Tetragonal Cs2TeICl5 from first principles

Cs2TeICl5 was built from Cs2TeI6 (Fm-3m) by replacing 83.3% of the I by Cl in an ordered pattern.

Method
r2SCAN: meta-GGA DFT (VASP), gave the structure
HSE06@PBE: hybrid DFT (GPAW), at the r2SCAN geometry
PBEsol: plane-wave DFT (VASP), relaxed for itself

Computing times, on virtual CPUs of a shared Intel Xeon server
Method | k-points | One run
r2SCAN (VASP) | 4×4×4 | not given
PBEsol (VASP) | 4×4×4 | not given
HSE06@PBE (GPAW) | 2×2×2 | 52 s on 2 CPUs
One run is the wall time to compute the 9-atom cell from scratch, at fixed geometry with those k-points, plus any analysis of its bands, orbitals and charges, which differs between methods.

Spin-orbit coupling is left out of the properties listed below, though the crystal holds I and Te. The formation energy's elemental references include the I2 molecule.

Structure
The crystal is tetragonal (I4mm). Its primitive cell in fractional coordinates:
a, b, c = 7.628, 7.785, 7.628 Å; α, β, γ = 59.32°, 61.37°, 59.32°
Te 0.003 0.997 0.003
Cl 0.2465 0.7535 0.2465
Cl 0.2353 0.7647 0.7707
Cl 0.7707 0.2293 0.2353
Cl 0.7707 0.7647 0.2353
Cl 0.2353 0.2293 0.7707
I 0.7269 0.2731 0.7269
Cs 0.2558 0.2442 0.2558
Cs 0.7558 0.7442 0.7558

Te has 5 Cl at 2.56 to 2.57 and 1 I at 2.92 Å.

Properties
Property | r2SCAN | HSE06@PBE | PBEsol
Band gap (eV) | 2.40 | 2.88 | 2.09
Formation energy (eV/atom) | −1.438 | n/a | −1.315
Volume per atom (Å³) | 35.56 | n/a | 34.12
Bulk modulus (GPa) | n/a | n/a | 11
Harmonic-mean electron mass (m_e) | 0.603 | n/a | 0.540
Harmonic-mean hole mass (m_e) | 1.57 | n/a | 1.58

In r2SCAN the gap is indirect; the valence edge is mainly Cl p and I p; the conduction edge is mainly Te p and Cl p.

Stability
At 0 K, PBEsol finds a vibration that is very soft or unstable.